Relaxed structures: Mn2FeB2

One point defect at a time was put into Mn2FeB2: B vacancy; Mn vacancy. The perfect cell has 40 atoms. Its lattice was held, and the atoms relaxed.

Mn2FeB2 (P4/mbm), spin-polarized, relaxed in r2SCAN:
{"group": "P4/mbm", "cell": {"a": 5.484, "c": 2.969}, "sites": [["B", "4h", 0.1171, 0.6171, 0.5], ["Fe", "2b", 0, 0, 0.5], ["Mn", "4g", 0.1739, 0.3261, 0]]}

A neutral B vacancy in Mn2FeB2 (P4/mbm), 40-atom cell, spin-polarized, relaxed in r2SCAN:
{"group": "Imm2", "cell": {"a": 7.755, "b": 11.876, "c": 7.755}, "sites": [["B", "2a", 0, 0, 0.1207], ["B", "2b", 0, 0.5, 0.1175], ["B", "2b", 0, 0.5, 0.8826], ["B", "4c", 0.1167, 0, 0.5014], ["B", "4c", 0.1194, 0.5, 0.4996], ["B", "4d", 0, 0.2462, 0.8822], ["B", "4d", 0, 0.251, 0.118], ["B", "8e", 0.1181, 0.2507, 0.4996], ["Fe", "4c", 0.2471, 0, 0.7498], ["Fe", "4c", 0.2499, 0, 0.2507], ["Fe", "8e", 0.2499, 0.2491, 0.75], ["Mn", "4d", 0, 0.1248, 0.3259], ["Mn", "4d", 0, 0.1281, 0.6663], ["Mn", "4d", 0, 0.3753, 0.6738], ["Mn", "4d", 0, 0.3757, 0.3273], ["Mn", "8e", 0.173, 0.3752, 0.9994], ["Mn", "8e", 0.1734, 0.1248, 0.0032]]}

A neutral B vacancy in Mn2FeB2 (P4/mbm), 40-atom cell, spin-polarized, relaxed in PBEsol:
{"group": "Imm2", "cell": {"a": 7.584, "b": 11.738, "c": 7.584}, "sites": [["B", "2a", 0, 0, 0.1144], ["B", "2b", 0, 0.5, 0.1203], ["B", "2b", 0, 0.5, 0.8801], ["B", "4c", 0.1192, 0, 0.5018], ["B", "4c", 0.1213, 0.5, 0.5004], ["B", "4d", 0, 0.2463, 0.8801], ["B", "4d", 0, 0.2499, 0.1198], ["B", "8e", 0.1199, 0.2499, 0.5009], ["Fe", "4c", 0.2481, 0, 0.7508], ["Fe", "4c", 0.2491, 0, 0.2496], ["Fe", "8e", 0.2498, 0.2508, 0.2503], ["Mn", "4d", 0, 0.1245, 0.6698], ["Mn", "4d", 0, 0.1245, 0.3264], ["Mn", "4d", 0, 0.3745, 0.6726], ["Mn", "4d", 0, 0.3753, 0.3295], ["Mn", "8e", 0.171, 0.3746, 0.9997], ["Mn", "8e", 0.172, 0.1239, 0]]}

A neutral Mn vacancy in Mn2FeB2 (P4/mbm), 40-atom cell, spin-polarized, relaxed in r2SCAN:
{"group": "Imm2", "cell": {"a": 7.755, "b": 11.876, "c": 7.755}, "sites": [["B", "4d", 0, 0.1247, 0.1184], ["B", "4d", 0, 0.1257, 0.8845], ["B", "4d", 0, 0.3746, 0.8827], ["B", "4d", 0, 0.3767, 0.1165], ["B", "8e", 0.1163, 0.1251, 0.4997], ["B", "8e", 0.1173, 0.3753, 0.499], ["Fe", "8e", 0.2435, 0.1206, 0.7492], ["Fe", "8e", 0.2498, 0.3747, 0.75], ["Mn", "2a", 0, 0, 0.3355], ["Mn", "2b", 0, 0.5, 0.3258], ["Mn", "2b", 0, 0.5, 0.675], ["Mn", "4c", 0.1723, 0, 0.0022], ["Mn", "4c", 0.1752, 0.5, 0.9969], ["Mn", "4d", 0, 0.2484, 0.6731], ["Mn", "4d", 0, 0.2497, 0.3252], ["Mn", "8e", 0.1735, 0.2503, 0.0005]]}

A neutral Mn vacancy in Mn2FeB2 (P4/mbm), 40-atom cell, spin-polarized, relaxed in PBEsol:
{"group": "Imm2", "cell": {"a": 7.584, "b": 11.738, "c": 7.584}, "sites": [["B", "4d", 0, 0.122, 0.8773], ["B", "4d", 0, 0.1259, 0.1197], ["B", "4d", 0, 0.3741, 0.8792], ["B", "4d", 0, 0.3755, 0.1195], ["B", "8e", 0.1178, 0.1218, 0.5018], ["B", "8e", 0.1199, 0.3745, 0.5008], ["Fe", "8e", 0.2471, 0.122, 0.7494], ["Fe", "8e", 0.2497, 0.1263, 0.2502], ["Mn", "2a", 0, 0, 0.3336], ["Mn", "2b", 0, 0.5, 0.3281], ["Mn", "2b", 0, 0.5, 0.6713], ["Mn", "4c", 0.1707, 0, 0.002], ["Mn", "4c", 0.1732, 0.5, 0.9978], ["Mn", "4d", 0, 0.2462, 0.6704], ["Mn", "4d", 0, 0.2506, 0.3278], ["Mn", "8e", 0.1724, 0.2502, 0.9998]]}
